Relaxed structures: TiVGe4

A uniaxial stress strained TiVGe4 along [100]. Positive strain is tensile. Indices refer to the conventional cell of the ordered crystal (F222). The atoms and the rest of the lattice relaxed, so that the only stress is the imposed one.

TiVGe4 (F222), -1.6% uniaxial strain along [100], relaxed in PBE (Quantum ESPRESSO):
{"group": "F222", "cell": {"a": 4.904, "b": 8.558, "c": 8.772}, "sites": [["Ge", "8f", 0, 0.1669, 0], ["Ge", "8i", 0.25, 0.0845, 0.25], ["Ti", "4d", 0.25, 0.25, 0.75], ["V", "4b", 0, 0, 0.5]]}

TiVGe4 (F222), -0.8% uniaxial strain along [100], relaxed in PBE (Quantum ESPRESSO):
{"group": "F222", "cell": {"a": 4.944, "b": 8.556, "c": 8.747}, "sites": [["Ge", "8f", 0, 0.1678, 0], ["Ge", "8i", 0.25, 0.0838, 0.25], ["Ti", "4d", 0.25, 0.25, 0.75], ["V", "4b", 0, 0, 0.5]]}

TiVGe4 (F222), +0.8% uniaxial strain along [100], relaxed in PBE (Quantum ESPRESSO):
{"group": "F222", "cell": {"a": 5.024, "b": 8.551, "c": 8.702}, "sites": [["Ge", "8f", 0, 0.1696, 0], ["Ge", "8i", 0.25, 0.0824, 0.25], ["Ti", "4d", 0.25, 0.25, 0.75], ["V", "4b", 0, 0, 0.5]]}

TiVGe4 (F222), +1.6% uniaxial strain along [100], relaxed in PBE (Quantum ESPRESSO):
{"group": "F222", "cell": {"a": 5.064, "b": 8.547, "c": 8.683}, "sites": [["Ge", "8f", 0, 0.1705, 0], ["Ge", "8i", 0.25, 0.0817, 0.25], ["Ti", "4d", 0.25, 0.25, 0.75], ["V", "4b", 0, 0, 0.5]]}

TiVGe4 (F222), +1.6% uniaxial strain along [100], other dimensions held, relaxed in PBE (Quantum ESPRESSO):
{"group": "F222", "cell": {"a": 5.064, "b": 8.554, "c": 8.724}, "sites": [["Ge", "8f", 0, 0.1704, 0], ["Ge", "8i", 0.25, 0.0819, 0.25], ["Ti", "4d", 0.25, 0.25, 0.75], ["V", "4b", 0, 0, 0.5]]}
